Relaxed structures: Al

In pure Al, one Al atom in 48 was replaced by Cd, In or Bi. All runs used one cell of 48 atoms, in which the atoms and the lattice relaxed.

Cd substituting for Al in Al (P63/mmc), 1 in 48, relaxed in r2SCAN:
{"group": "P-62m", "cell": {"a": 9.761, "c": 9.36}, "sites": [["Al", "1a", 0, 0, 0], ["Al", "2c", "1/3", "2/3", 0], ["Al", "2d", "1/3", "2/3", 0.5], ["Al", "3f", 0, 0.5, 0], ["Al", "3g", 0, 0.5007, 0.5], ["Al", "6i", 0, 0.1695, 0.2453], ["Al", "6i", 0, 0.6676, 0.2506], ["Al", "6j", 0.1667, 0.8322, 0], ["Al", "6k", 0.1686, 0.3387, 0.5], ["Al", "12l", 0.1665, 0.501, 0.2495], ["Cd", "1b", 0, 0, 0.5]]}

Cd substituting for Al in Al (P63/mmc), 1 in 48, relaxed in PBEsol:
{"group": "P-62m", "cell": {"a": 9.847, "c": 9.383}, "sites": [["Al", "1b", 0, 0, 0.5], ["Al", "2c", "1/3", "2/3", 0], ["Al", "2d", "1/3", "2/3", 0.5], ["Al", "3f", 0, 0.5011, 0], ["Al", "3g", 0, 0.5001, 0.5], ["Al", "6i", 0, 0.1694, 0.2543], ["Al", "6i", 0, 0.6678, 0.2492], ["Al", "6j", 0.1682, 0.3383, 0], ["Al", "6k", 0.1665, 0.8322, 0.5], ["Al", "12l", 0.1664, 0.5007, 0.2502], ["Cd", "1a", 0, 0, 0]]}

In substituting for Al in Al (P63/mmc), 1 in 48, relaxed in r2SCAN:
{"group": "P-62m", "cell": {"a": 9.787, "c": 9.347}, "sites": [["Al", "1b", 0, 0, 0.5], ["Al", "2c", "1/3", "2/3", 0], ["Al", "2d", "1/3", "2/3", 0.5], ["Al", "3f", 0, 0.5006, 0], ["Al", "3g", 0, 0.5003, 0.5], ["Al", "6i", 0, 0.1705, 0.2561], ["Al", "6i", 0, 0.6681, 0.2491], ["Al", "6j", 0.1694, 0.3408, 0], ["Al", "6k", 0.1669, 0.8316, 0.5], ["Al", "12l", 0.1665, 0.5015, 0.2507], ["In", "1a", 0, 0, 0]]}

In substituting for Al in Al (P63/mmc), 1 in 48, relaxed in PBEsol:
{"group": "P-62m", "cell": {"a": 9.875, "c": 9.367}, "sites": [["Al", "1a", 0, 0, 0], ["Al", "2c", "1/3", "2/3", 0], ["Al", "2d", "1/3", "2/3", 0.5], ["Al", "3f", 0, 0.5006, 0], ["Al", "3g", 0, 0.5012, 0.5], ["Al", "6i", 0, 0.1706, 0.2442], ["Al", "6i", 0, 0.6683, 0.2511], ["Al", "6j", 0.1668, 0.8316, 0], ["Al", "6k", 0.169, 0.3406, 0.5], ["Al", "12l", 0.1663, 0.5015, 0.2493], ["In", "1b", 0, 0, 0.5]]}

Bi substituting for Al in Al (P63/mmc), 1 in 48, relaxed in r2SCAN:
{"group": "P-62m", "cell": {"a": 9.87, "c": 9.324}, "sites": [["Al", "1b", 0, 0, 0.5], ["Al", "2c", "1/3", "2/3", 0], ["Al", "2d", "1/3", "2/3", 0.5], ["Al", "3f", 0, 0.5026, 0], ["Al", "3g", 0, 0.5011, 0.5], ["Al", "6i", 0, 0.1753, 0.2609], ["Al", "6i", 0, 0.6695, 0.2488], ["Al", "6j", 0.1711, 0.3475, 0], ["Al", "6k", 0.1671, 0.83, 0.5], ["Al", "12l", 0.1662, 0.5038, 0.2516], ["Bi", "1a", 0, 0, 0]]}

Bi substituting for Al in Al (P63/mmc), 1 in 48, relaxed in PBEsol:
{"group": "P-62m", "cell": {"a": 9.911, "c": 9.393}, "sites": [["Al", "1b", 0, 0, 0.5], ["Al", "2c", "1/3", "2/3", 0], ["Al", "2d", "1/3", "2/3", 0.5], ["Al", "3f", 0, 0.5035, 0], ["Al", "3g", 0, 0.5011, 0.5], ["Al", "6i", 0, 0.1752, 0.2608], ["Al", "6i", 0, 0.6699, 0.2485], ["Al", "6j", 0.1702, 0.3472, 0], ["Al", "6k", 0.1668, 0.83, 0.5], ["Al", "12l", 0.1661, 0.5038, 0.2517], ["Bi", "1a", 0, 0, 0]]}
